Relaxed structures: RhNi2Te6

Films of RhNi2Te6 with (11-20) faces were cut to different thicknesses. Each has the bulk's composition, and bare surfaces. Indices refer to the conventional cell of the ordered crystal (P-31m). On the hexagonal axes of the simpler crystal in which Ni and Rh aren't told apart, (11-20) is of the type {10-10}. The in-plane lattice was held at the bulk's, and all atoms relaxed.

The (11-20) surface of RhNi2Te6 (P-31m), 6.7 Å film, relaxed in r2SCAN:
18
Lattice="5.4777 0 0 0 11.7307 0 0 0 18.6469" pbc="T T F"
Te 0.983 0 6.49
Te 1.497 3.89 6.77
Te 1.497 7.841 6.77
Ni 0.163 1.984 7.776
Rh 0.151 5.865 7.826
Ni 0.163 9.746 7.776
Te 4.277 0 8.473
Te 4.103 3.833 8.487
Te 4.103 7.898 8.487
Te 1.375 2.033 10.159
Te 1.201 5.865 10.174
Te 1.375 9.698 10.159
Rh 5.326 0 10.82
Ni 5.315 3.881 10.871
Ni 5.315 7.85 10.871
Te 3.981 1.976 11.877
Te 3.981 9.755 11.877
Te 4.495 5.865 12.157

The (11-20) surface of RhNi2Te6 (P-31m), 6.7 Å film, relaxed in PBEsol:
18
Lattice="5.1463 0 0 0 11.6476 0 0 0 18.6469" pbc="T T F"
Te 1.118 0 6.624
Te 1.319 3.816 6.723
Te 1.319 7.832 6.723
Ni 0.071 1.926 7.803
Rh 0.07 5.824 7.821
Ni 0.071 9.721 7.803
Te 3.833 0 8.54
Te 3.764 3.801 8.52
Te 3.764 7.846 8.52
Te 1.382 2.022 10.126
Te 1.313 5.824 10.107
Te 1.382 9.625 10.126
Rh 5.077 0 10.826
Ni 5.076 3.897 10.844
Ni 5.076 7.75 10.844
Te 3.827 2.008 11.924
Te 3.827 9.64 11.924
Te 4.028 5.824 12.023

The (11-20) surface of RhNi2Te6 (P-31m), 10.1 Å film, relaxed in r2SCAN:
27
Lattice="5.4777 0 0 0 11.7307 0 0 0 22.0093" pbc="T T F"
Te 1.461 0 6.693
Te 1.751 3.851 6.75
Te 1.751 7.88 6.75
Rh 0.349 5.865 7.671
Ni 0.38 1.963 7.762
Ni 0.38 9.768 7.762
Te 4.284 3.851 8.424
Te 4.284 7.88 8.424
Te 4.432 0 8.491
Te 1.298 5.865 10.046
Te 1.413 2.031 10.095
Te 1.413 9.699 10.095
Rh 0 0 11.005
Ni 0 3.929 11.005
Ni 0 7.801 11.005
Te 4.064 2.031 11.914
Te 4.064 9.699 11.914
Te 4.18 5.865 11.964
Te 1.045 0 13.518
Te 1.194 3.851 13.585
Te 1.194 7.88 13.585
Ni 5.098 1.963 14.247
Ni 5.098 9.768 14.247
Rh 5.129 5.865 14.339
Te 4.017 0 15.316
Te 3.726 3.851 15.259
Te 3.726 7.88 15.259

The (11-20) surface of RhNi2Te6 (P-31m), 10.1 Å film, relaxed in PBEsol:
27
Lattice="5.1463 0 0 0 11.6476 0 0 0 22.0093" pbc="T T F"
Te 1.288 0 6.706
Te 1.464 3.814 6.725
Te 1.464 7.834 6.725
Rh 0.153 5.824 7.701
Ni 0.166 1.932 7.765
Ni 0.166 9.716 7.765
Te 3.854 3.816 8.528
Te 3.854 7.832 8.528
Te 3.926 0 8.575
Te 1.345 2.009 10.03
Te 1.255 5.824 10.004
Te 1.345 9.639 10.03
Rh 0 0 11.005
Ni 0 3.897 11.005
Ni 0 7.751 11.005
Te 3.801 2.009 11.979
Te 3.891 5.824 12.005
Te 3.801 9.639 11.979
Te 1.22 0 13.434
Te 1.293 3.816 13.481
Te 1.293 7.832 13.481
Ni 4.981 1.932 14.244
Ni 4.981 9.716 14.244
Rh 4.993 5.824 14.308
Te 3.859 0 15.304
Te 3.682 3.814 15.285
Te 3.682 7.834 15.285

The (11-20) surface of RhNi2Te6 (P-31m), 13.4 Å film, relaxed in r2SCAN:
36
Lattice="5.4777 0 0 0 11.7307 0 0 0 25.3717" pbc="T T F"
Te 1.21 0 6.609
Te 1.61 3.849 6.765
Te 1.61 7.882 6.765
Ni 0.274 1.977 7.795
Rh 0.273 5.865 7.754
Ni 0.274 9.754 7.795
Te 4.349 0 8.551
Te 4.253 3.851 8.574
Te 4.253 7.88 8.574
Te 1.484 2.028 10.018
Te 1.365 5.865 10.037
Te 1.484 9.703 10.018
Rh 0.106 0 10.97
Ni 0.103 3.912 11.035
Ni 0.103 7.819 11.035
Te 4.179 2.005 11.988
Te 4.239 5.865 12.004
Te 4.179 9.726 11.988
Te 1.238 0 13.368
Te 1.299 3.861 13.384
Te 1.299 7.87 13.384
Ni 5.375 1.953 14.337
Ni 5.375 9.777 14.337
Rh 5.372 5.865 14.401
Te 4.113 0 15.334
Te 3.994 3.838 15.354
Te 3.994 7.893 15.354
Te 1.225 2.014 16.798
Te 1.128 5.865 16.82
Te 1.225 9.717 16.798
Rh 5.205 0 17.617
Ni 5.204 3.889 17.577
Ni 5.204 7.842 17.577
Te 3.868 2.017 18.607
Te 3.868 9.714 18.607
Te 4.268 5.865 18.763

The (11-20) surface of RhNi2Te6 (P-31m), 13.4 Å film, relaxed in PBEsol:
36
Lattice="5.1463 0 0 0 11.6476 0 0 0 25.3717" pbc="T T F"
Te 1.171 0 6.671
Te 1.42 3.8 6.744
Te 1.42 7.848 6.744
Rh 0.146 5.824 7.738
Ni 0.132 1.936 7.801
Ni 0.132 9.712 7.801
Te 3.901 0 8.63
Te 3.865 3.825 8.622
Te 3.865 7.822 8.622
Te 1.39 1.999 10.003
Te 1.302 5.824 10
Te 1.39 9.648 10.003
Rh 0.058 0 11
Ni 0.063 3.886 11.03
Ni 0.063 7.762 11.03
Te 3.848 1.989 12.032
Te 3.893 5.824 12.026
Te 3.848 9.658 12.032
Te 1.253 0 13.346
Te 1.298 3.834 13.34
Te 1.298 7.813 13.34
Ni 5.083 1.938 14.342
Ni 5.083 9.709 14.342
Rh 5.089 5.824 14.372
Te 3.844 0 15.372
Te 3.756 3.825 15.369
Te 3.756 7.823 15.369
Te 1.281 1.998 16.749
Te 1.246 5.824 16.742
Te 1.281 9.649 16.749
Rh 5 0 17.634
Ni 5.014 3.888 17.571
Ni 5.014 7.76 17.571
Te 3.726 2.024 18.628
Te 3.726 9.624 18.628
Te 3.976 5.824 18.701
